BeZn5 (R32)

BeZn5 was built from Be (P63/mmc) by replacing 83.3% of the Be by Zn in an ordered pattern.

Structure relaxed by PBEsol in the program VASP.

Computing times, on virtual CPUs of a shared server
Method | k-points | One run
PBEsol (VASP) | 13×13×13 | 2.9 min on 1 CPU
One run is the wall time to compute the 6-atom cell from scratch, at fixed geometry with those k-points, plus any analysis of its bands, orbitals and charges, which differs between methods.

The plasma energy is the unscreened one, from the bands' slopes on the Fermi surface, which was sampled on a fine grid of its own, and not on the k-mesh. It is not the plasmon's energy, which is shifted by transitions between bands. Among metals that have been measured, Drude fits to optical data mostly come within 10% of such values for simple and noble metals. They are up to about 40% lower for transition metals and their compounds, and lower still for strongly correlated ones. The mean over directions is a root mean square, and can be far from the value in any one direction: here the values in the basal plane and along c differ by a factor of up to 1.6. The product ρλ of resistivity and mean free path follows from the Fermi surface alone, which was sampled on a fine grid of its own, and not on the k-mesh. It assumes one mean free path λ for all electrons, and gives neither ρ nor λ by itself. The smaller it is, the less resistivity a thin film's or wire's surfaces add. As a guide to real films it is rough: among metals that have been measured, fits to resistivity against thickness match it for some, and are larger for most, at times tenfold. The mean over directions is a harmonic one, and can be far from the value in any one direction: here the values in the basal plane and along c differ by a factor of up to 2.2.

The crystal is trigonal, R32 (No. 155, hexagonal axes), with a = 4.494 Å, c = 13.441 Å. Its sites are Zn 9e (0, 0.6617, 1/2), 6c (0, 0, 0.3350); Be 3a (0, 0, 0).

In PBEsol it is unstable against its elements.

Property | PBEsol
Formation energy (eV/atom) | 0.086
Volume per atom (Å³) | 13.06
Drude plasma energy (mean over directions), in eV | 8.51
Resistivity times mean free path, ρλ (mean over directions), in 10⁻¹⁶ Ω m² | 10.0

It has no band gap in PBEsol, and the states at the Fermi level are mainly Zn p and Zn s.